Relaxed structures: Ca4Rh4In15Sn

A second Sn atom was put on In sites at different distances from the first, in Sn-doped CaRhIn4. All runs used one cell of 24 atoms, in which the atoms and the lattice relaxed.

Ca4Rh4In15Sn (Amm2), relaxed in r2SCAN:
{"group": "Amm2", "cell": {"a": 8.666, "b": 8.599, "c": 14.86}, "sites": [["Ca", "4d", 0, 0.2498, 0.9493], ["Ca", "4e", 0.5, 0.2483, 0.5508], ["In", "2a", 0, 0, 0.2836], ["In", "2b", 0.5, 0, 0.2168], ["In", "2b", 0.5, 0, 0.7174], ["In", "4c", 0.1817, 0, 0.0936], ["In", "4c", 0.1865, 0, 0.5923], ["In", "4c", 0.3152, 0, 0.4063], ["In", "4c", 0.3176, 0, 0.9076], ["In", "8f", 0.2531, 0.2474, 0.2487], ["Rh", "4d", 0, 0.2456, 0.6554], ["Rh", "4e", 0.5, 0.2492, 0.8477], ["Sn", "2a", 0, 0, 0.7816]]}

Ca4Rh4In15Sn (Amm2), relaxed in PBEsol:
{"group": "Amm2", "cell": {"a": 8.623, "b": 8.503, "c": 14.756}, "sites": [["Ca", "4d", 0, 0.2484, 0.949], ["Ca", "4e", 0.5, 0.2498, 0.5509], ["In", "2a", 0, 0, 0.2835], ["In", "2a", 0, 0, 0.7829], ["In", "2b", 0.5, 0, 0.2161], ["In", "4c", 0.1833, 0, 0.5919], ["In", "4c", 0.1854, 0, 0.0931], ["In", "4c", 0.313, 0, 0.9082], ["In", "4c", 0.3177, 0, 0.4069], ["In", "8f", 0.247, 0.2473, 0.2513], ["Rh", "4d", 0, 0.2493, 0.6518], ["Rh", "4e", 0.5, 0.2459, 0.8452], ["Sn", "2b", 0.5, 0, 0.7182]]}

Ca4Rh4In15Sn (Amm2), relaxed in r2SCAN+rVV10:
{"group": "Amm2", "cell": {"a": 8.629, "b": 8.543, "c": 14.792}, "sites": [["Ca", "4d", 0, 0.2498, 0.949], ["Ca", "4e", 0.5, 0.2484, 0.5511], ["In", "2a", 0, 0, 0.2835], ["In", "2b", 0.5, 0, 0.2167], ["In", "2b", 0.5, 0, 0.7174], ["In", "4c", 0.1824, 0, 0.0934], ["In", "4c", 0.1871, 0, 0.5922], ["In", "4c", 0.3145, 0, 0.4064], ["In", "4c", 0.3168, 0, 0.9078], ["In", "8f", 0.253, 0.2472, 0.2487], ["Rh", "4d", 0, 0.2457, 0.6551], ["Rh", "4e", 0.5, 0.2493, 0.848], ["Sn", "2a", 0, 0, 0.7817]]}

Ca2Rh2In7Sn (P1), close pair, relaxed in r2SCAN:
24
Lattice="-0.0018 8.6061 0.0002 0.0141 -4.3032 -7.4558 -8.6439 0.0018 0.0155" pbc="T T T"
Sn -6.476 -2.14 -6.943
In -6.478 2.142 -6.915
Rh -2.147 -0.006 -6.005
Rh -2.177 4.313 -6.018
In -0.587 -2.151 -5.1
In -3.732 -2.128 -5.094
In -3.757 2.129 -5.112
In -0.564 2.155 -5.122
Ca -6.494 -0.002 -4.458
Ca -6.481 4.307 -4.466
Ca -2.157 0.018 -2.97
Ca -2.139 4.287 -2.979
In -4.864 2.178 -2.351
In -8.086 2.151 -2.337
In -4.905 6.43 -2.333
In -8.049 6.458 -2.314
Rh -6.457 0.04 -1.375
Rh -6.488 4.27 -1.392
In -2.147 2.166 -0.511
In -2.148 6.44 -0.522
In -4.295 4.327 -0.016
In -0.022 4.324 -0.01
Sn -4.288 8.579 -0.026
In -0.026 8.582 -0.015

Ca2Rh2In7Sn (P1), close pair, relaxed in PBEsol:
24
Lattice="-0.0011 8.5056 0.0002 0.0133 -4.253 -7.4083 -8.6019 0.0011 0.0149" pbc="T T T"
Sn -6.444 -2.115 -6.899
In -6.448 2.116 -6.871
Rh -2.137 -0.005 -5.958
Rh -2.165 4.261 -5.968
In -3.72 -2.104 -5.052
In -0.577 -2.127 -5.058
In -3.743 2.105 -5.071
In -0.555 2.13 -5.08
Ca -6.463 -0.001 -4.435
Ca -6.449 4.255 -4.442
Ca -2.128 4.239 -2.955
Ca -2.146 0.015 -2.947
In -8.053 2.124 -2.331
In -4.836 2.151 -2.343
In -8.016 6.383 -2.31
In -4.876 6.355 -2.329
Rh -6.428 0.036 -1.38
Rh -6.456 4.222 -1.395
In -2.138 2.14 -0.508
In -2.135 6.365 -0.52
In -4.275 4.277 -0.015
In -0.022 4.272 -0.01
Sn -4.268 8.478 -0.025
In -0.025 8.484 -0.014

Ca2Rh2In7Sn (P1), close pair, relaxed in r2SCAN+rVV10:
24
Lattice="-0.0014 8.5589 0.0002 0.013 -4.2796 -7.4225 -8.5991 0.0014 0.0145" pbc="T T T"
Sn -6.446 -2.129 -6.913
In -6.444 2.13 -6.887
Rh -2.137 -0.006 -5.971
Rh -2.167 4.289 -5.983
In -3.72 -2.117 -5.068
In -0.577 -2.14 -5.075
In -3.743 2.117 -5.087
In -0.555 2.143 -5.096
Ca -6.446 4.282 -4.452
Ca -6.46 -0.001 -4.444
Ca -2.146 0.017 -2.952
Ca -2.128 4.263 -2.96
In -8.051 2.139 -2.331
In -4.833 2.165 -2.344
In -8.013 6.423 -2.308
In -4.874 6.395 -2.326
Rh -6.425 0.039 -1.377
Rh -6.454 4.246 -1.394
In -2.134 2.154 -0.507
In -2.138 6.404 -0.519
In -4.273 4.301 -0.016
In -0.022 4.302 -0.01
Sn -4.266 8.533 -0.026
In -0.026 8.534 -0.015

Ca2Rh2In7Sn (Pmm2), middle pair, relaxed in r2SCAN:
{"group": "Pmm2", "cell": {"a": 4.289, "b": 8.685, "c": 7.448}, "sites": [["Ca", "1a", 0, 0, 0.6013], ["Ca", "1b", 0, 0.5, 0.3997], ["In", "1c", 0.5, 0, 0.9312], ["In", "2g", 0, 0.2439, 0.9945], ["In", "2h", 0.5, 0.1824, 0.3149], ["In", "2h", 0.5, 0.3162, 0.6849], ["Rh", "1a", 0, 0, 0.1958], ["Rh", "1b", 0, 0.5, 0.8159], ["Sn", "1d", 0.5, 0.5, 0.0676]]}

Ca2Rh2In7Sn (Pmm2), middle pair, relaxed in PBEsol:
{"group": "Pmm2", "cell": {"a": 4.241, "b": 8.641, "c": 7.397}, "sites": [["Ca", "1a", 0, 0, 0.6019], ["Ca", "1b", 0, 0.5, 0.3991], ["In", "1c", 0.5, 0, 0.931], ["In", "2g", 0, 0.2441, 0.9948], ["In", "2h", 0.5, 0.1832, 0.316], ["In", "2h", 0.5, 0.3155, 0.6838], ["Rh", "1a", 0, 0, 0.1968], ["Rh", "1b", 0, 0.5, 0.8143], ["Sn", "1d", 0.5, 0.5, 0.0677]]}

Ca2Rh2In7Sn (Pmm2), middle pair, relaxed in r2SCAN+rVV10:
{"group": "Pmm2", "cell": {"a": 4.265, "b": 8.641, "c": 7.411}, "sites": [["Ca", "1a", 0, 0, 0.602], ["Ca", "1b", 0, 0.5, 0.399], ["In", "1c", 0.5, 0, 0.9315], ["In", "2g", 0, 0.2439, 0.9945], ["In", "2h", 0.5, 0.1831, 0.3152], ["In", "2h", 0.5, 0.3155, 0.6845], ["Rh", "1a", 0, 0, 0.1967], ["Rh", "1b", 0, 0.5, 0.8149], ["Sn", "1d", 0.5, 0.5, 0.0676]]}

Ca2Rh2In7Sn (Cm), far pair, relaxed in r2SCAN:
{"group": "Cm", "cell": {"a": 14.923, "b": 8.598, "c": 8.637, "beta": 90.26}, "sites": [["Ca", "4b", 0.0505, 0.2493, 0.2486], ["Ca", "4b", 0.4493, 0.2486, 0.7488], ["In", "2a", 0.0928, 0, 0.9324], ["In", "2a", 0.0931, 0.5, 0.9356], ["In", "2a", 0.0931, 0.5, 0.5642], ["In", "2a", 0.0943, 0, 0.5688], ["In", "2a", 0.214, 0.5, 0.2476], ["In", "2a", 0.2817, 0.5, 0.7509], ["In", "2a", 0.2848, 0, 0.7514], ["In", "2a", 0.4063, 0.5, 0.0627], ["In", "2a", 0.4077, 0, 0.4381], ["In", "2a", 0.4083, 0, 0.0655], ["In", "4b", 0.2486, 0.2512, 0.5016], ["In", "4b", 0.2523, 0.2514, 0.9982], ["Rh", "4b", 0.1527, 0.2494, 0.7506], ["Rh", "4b", 0.3457, 0.2499, 0.2534], ["Sn", "2a", 0.219, 0, 0.2498], ["Sn", "2a", 0.4065, 0.5, 0.4306]]}

Ca2Rh2In7Sn (Cm), far pair, relaxed in PBEsol:
{"group": "Cm", "cell": {"a": 14.829, "b": 8.501, "c": 8.592, "beta": 90.28}, "sites": [["Ca", "4b", 0.051, 0.2494, 0.2484], ["Ca", "4b", 0.4489, 0.2489, 0.7492], ["In", "2a", 0.0922, 0, 0.9332], ["In", "2a", 0.0925, 0.5, 0.936], ["In", "2a", 0.0925, 0.5, 0.5635], ["In", "2a", 0.0937, 0, 0.5675], ["In", "2a", 0.214, 0.5, 0.2479], ["In", "2a", 0.282, 0.5, 0.7507], ["In", "2a", 0.2846, 0, 0.7514], ["In", "2a", 0.407, 0.5, 0.0624], ["In", "2a", 0.4082, 0, 0.4388], ["In", "2a", 0.4087, 0, 0.0649], ["In", "4b", 0.2487, 0.2512, 0.5017], ["In", "4b", 0.2522, 0.2517, 0.9982], ["Rh", "4b", 0.152, 0.2494, 0.7506], ["Rh", "4b", 0.3465, 0.2499, 0.2532], ["Sn", "2a", 0.2189, 0, 0.2495], ["Sn", "2a", 0.4071, 0.5, 0.4314]]}

Ca2Rh2In7Sn (Cm), far pair, relaxed in r2SCAN+rVV10:
{"group": "Cm", "cell": {"a": 14.855, "b": 8.551, "c": 8.592, "beta": 90.25}, "sites": [["Ca", "4b", 0.0509, 0.2495, 0.2485], ["Ca", "4b", 0.4489, 0.2488, 0.7489], ["In", "2a", 0.0927, 0, 0.9332], ["In", "2a", 0.0928, 0.5, 0.9362], ["In", "2a", 0.0929, 0.5, 0.5635], ["In", "2a", 0.0942, 0, 0.568], ["In", "2a", 0.2141, 0.5, 0.2477], ["In", "2a", 0.2817, 0.5, 0.7508], ["In", "2a", 0.2847, 0, 0.7515], ["In", "2a", 0.4066, 0.5, 0.0621], ["In", "2a", 0.4079, 0, 0.4387], ["In", "2a", 0.4084, 0, 0.0648], ["In", "4b", 0.2486, 0.2511, 0.5016], ["In", "4b", 0.2523, 0.2516, 0.9982], ["Rh", "4b", 0.1523, 0.2494, 0.7506], ["Rh", "4b", 0.3462, 0.2499, 0.2534], ["Sn", "2a", 0.2189, 0, 0.2497], ["Sn", "2a", 0.4068, 0.5, 0.4314]]}
